Relaxed structures: Rb2PtI6

In Rb2PtI6, a fraction x of the Rb atoms was replaced by Cs. Every composition used one cell of 9 atoms with 2 of these sites, and the atoms and the lattice relaxed.

CsRbPtI6 (F-43m), relaxed in PBEsol (VASP):
{"group": "F-43m", "cell": {"a": 11.214}, "sites": [["Cs", "4d", 0.25, 0.25, 0.75], ["I", "24f", 0, 0, 0.2384], ["Pt", "4a", 0, 0, 0], ["Rb", "4c", 0.25, 0.25, 0.25]]}
